Monoclinic Li2H2PF from first principles

Li2H2PF was modelled from Na2H2PF (Pm; itself made from NaOH by substitution) by replacing Na by Li.

Method
Structure relaxed by PBE in the program VASP.

Computing times, on virtual CPUs of a shared server
Method | k-points | One run
PBE (VASP) | 11×9×8 | 1.9 min on 1 CPU
One run is the wall time to compute the 6-atom cell from scratch, at fixed geometry with those k-points, plus any analysis of its bands, orbitals and charges, which differs between methods.

An atom moved by 1.4 Å as the cell relaxed, so its bonds may not be those that it was built with. A machine-learned potential finds that this structure, once disturbed, distorts and gains at least 306 meV per atom. The formation energy's elemental references include orthorhombic P. In PBE, the conduction edge lies off the points of symmetry and was only roughly located, which at times puts the electron mass 10% or more off.

Structure
The crystal is monoclinic (Pm). Its primitive cell in JSON:
{"lattice_angstrom": [[3.9775, 0.0, -0.1561], [0.0, 4.374, 0.0], [-2.1639, 0.0, 4.4027]], "species": ["H", "H", "F", "Li", "Li", "P"], "fractional": [[0.1946, 0.0, 0.4036], [0.9204, 0.5, 0.6578], [0.081, 0.0, 0.1662], [0.4656, 0.0, 0.9642], [0.0356, 0.5, 0.1128], [0.3029, 0.5, 0.6954]]}

Properties
Property | PBE
Band gap (eV) | 2.22
Formation energy (eV/atom) | −0.783
Volume per atom (Å³) | 12.52
Harmonic-mean electron mass (m_e) | 0.404
Harmonic-mean hole mass (m_e) | 1.03

In PBE the gap is indirect; the valence edge is mainly P p. The machine-learned potential PET-MAD-S 1.6 has no result, as it relaxes the crystal to another structure.